Relaxed structures: Mo4Se4TeS3

A uniaxial stress strained Mo4Se4TeS3 along [100]. Positive strain is tensile. Indices refer to the conventional cell of the ordered crystal (Cm). On the hexagonal axes of the simpler crystal in which S and Te aren't told apart, [100] is of the type <10-12>. The atoms and the rest of the lattice relaxed, so that the only stress is the imposed one.

Mo4Se4TeS3 (Cm), +1% uniaxial strain along [100], relaxed in PBE+D3(BJ):
{"group": "Cm", "cell": {"a": 26.296, "b": 3.254, "c": 5.619, "beta": 102.03}, "sites": [["Mo", "2a", 0.0027, 0.5, 0.5015], ["Mo", "2a", 0.0031, 0, 0.0031], ["Mo", "2a", 0.244, 0.5, 0.4179], ["Mo", "2a", 0.2444, 0, 0.9056], ["S", "2a", 0.184, 0.5, 0.6881], ["S", "2a", 0.1864, 0, 0.1873], ["S", "2a", 0.3042, 0.5, 0.8033], ["Se", "2a", 0.0684, 0, 0.7323], ["Se", "2a", 0.0687, 0.5, 0.2334], ["Se", "2a", 0.4373, 0, 0.1028], ["Se", "2a", 0.4375, 0.5, 0.6067], ["Te", "2a", 0.3194, 0, 0.3181]]}

Mo4Se4TeS3 (Cm), +2% uniaxial strain along [100], relaxed in PBE+D3(BJ):
{"group": "Cm", "cell": {"a": 26.485, "b": 3.253, "c": 5.618, "beta": 101.56}, "sites": [["Mo", "2a", 0.0027, 0.5, 0.501], ["Mo", "2a", 0.0031, 0, 0.0025], ["Mo", "2a", 0.244, 0.5, 0.4185], ["Mo", "2a", 0.2444, 0, 0.9063], ["S", "2a", 0.1844, 0.5, 0.6909], ["S", "2a", 0.1868, 0, 0.1901], ["S", "2a", 0.3036, 0.5, 0.8016], ["Se", "2a", 0.0679, 0, 0.7293], ["Se", "2a", 0.0682, 0.5, 0.2305], ["Se", "2a", 0.4379, 0, 0.1048], ["Se", "2a", 0.438, 0.5, 0.6083], ["Te", "2a", 0.3188, 0, 0.3161]]}

Mo4Se4TeS3 (Cm), +3% uniaxial strain along [100], relaxed in PBE+D3(BJ):
{"group": "Cm", "cell": {"a": 26.664, "b": 3.252, "c": 5.616, "beta": 101.04}, "sites": [["Mo", "2a", 0.0028, 0.5, 0.5001], ["Mo", "2a", 0.0032, 0, 0.0013], ["Mo", "2a", 0.244, 0.5, 0.4197], ["Mo", "2a", 0.2444, 0, 0.9076], ["S", "2a", 0.1849, 0.5, 0.6945], ["S", "2a", 0.1873, 0, 0.1938], ["S", "2a", 0.3031, 0.5, 0.8003], ["Se", "2a", 0.0674, 0, 0.7255], ["Se", "2a", 0.0677, 0.5, 0.2267], ["Se", "2a", 0.4385, 0, 0.1066], ["Se", "2a", 0.4385, 0.5, 0.6098], ["Te", "2a", 0.3183, 0, 0.3143]]}

Mo4Se4TeS3 (Cm), +3% uniaxial strain along [100], other dimensions held, relaxed in PBE+D3(BJ):
{"group": "Cm", "cell": {"a": 26.749, "b": 3.255, "c": 5.629, "beta": 101.48}, "sites": [["Mo", "2a", 0.0028, 0.5, 0.5013], ["Mo", "2a", 0.0032, 0, 0.0025], ["Mo", "2a", 0.244, 0.5, 0.4184], ["Mo", "2a", 0.2444, 0, 0.9062], ["S", "2a", 0.185, 0.5, 0.6911], ["S", "2a", 0.1874, 0, 0.1906], ["S", "2a", 0.3029, 0.5, 0.8008], ["Se", "2a", 0.0673, 0, 0.729], ["Se", "2a", 0.0676, 0.5, 0.23], ["Se", "2a", 0.4386, 0, 0.1059], ["Se", "2a", 0.4388, 0.5, 0.6089], ["Te", "2a", 0.3181, 0, 0.3152]]}
